Crystal record: Sc6Ga2O (Fm-3m)

Sc6Ga2O was modelled from Sc6Al2O (Fm-3m) by replacing Al by Ga.

We optimised the atoms and lattice with plane-wave r2SCAN in our DFT code, keeping the symmetry. For comparison we relaxed it with PBEsol (our DFT code).

Computing times, on virtual CPUs of a shared AMD EPYC server
Method | k-points | One run
r2SCAN (our DFT code) | 6×6×6 | 23 s on 1 CPU
PBEsol (our DFT code) | 6×6×6 | 15 s on 1 CPU
TM (VASP) | 6×6×6 | not given
rSCAN (GPAW) | 6×6×6 | not given
HSE06 (our DFT code) | 6×6×6 | 42 s on 6 CPUs
HSEsol (our DFT code) | 6×6×6 | 50 s on 6 CPUs
One run is the wall time to compute the 9-atom cell from scratch, at fixed geometry with those k-points, plus any analysis of its bands, orbitals and charges, which differs between methods.

The resistivity is only the part that phonons cause in a perfect, ordered crystal, by the Boltzmann equation with harmonic phonons and no thermal expansion. In tests, half of 74 compounds measured 1.1 to 2 times r2SCAN's value, or 1.2 to 2.1 times PBEsol's, in part from their defects. A quarter measured more, carbides often several times as much, and a few about a third less than was computed. Oxides are less sure: in IrO₂, both functionals give only about a quarter of a clean crystal's value. With a mean free path under about 3 nm a real metal's resistivity begins to saturate. That is left out, and may be why PBEsol puts titanium's and vanadium's about 25% high. Vanadium's is 60% high in r2SCAN, which makes its coupling too strong.

Formation energy (eV/atom): r2SCAN gives −1.058, PBEsol gives −1.031
Volume per atom (Å³): r2SCAN gives 18.55, PBEsol gives 18.02
Resistivity from phonons at 300 K (mean over directions), in μΩ cm: r2SCAN gives 79.4, PBEsol gives 58.6
Bulk modulus (GPa): PBEsol gives 87

It has no band gap in r2SCAN, and the states at the Fermi level are mainly Sc d. It has none in HSE06 or HSEsol either.

At 0 K, r2SCAN finds no imaginary vibration in a supercell of 72 atoms, though the machine-learned potential MACE-MPA-0 finds it unstable, with imaginary vibration in a supercell of 72 atoms (down to 47i cm⁻¹).

The crystal is cubic (Fm-3m). Its primitive cell in extended XYZ format, in Å:
9
Lattice="0 4.3703 4.3703 4.3703 0 4.3703 4.3703 4.3703 0" pbc="T T T"
O 0 0 0
Ga 2.185 2.185 2.185
Ga 6.556 6.556 6.556
Sc 2.174 4.37 4.37
Sc 6.567 4.37 4.37
Sc 4.37 2.174 4.37
Sc 4.37 6.567 4.37
Sc 4.37 4.37 2.174
Sc 4.37 4.37 6.567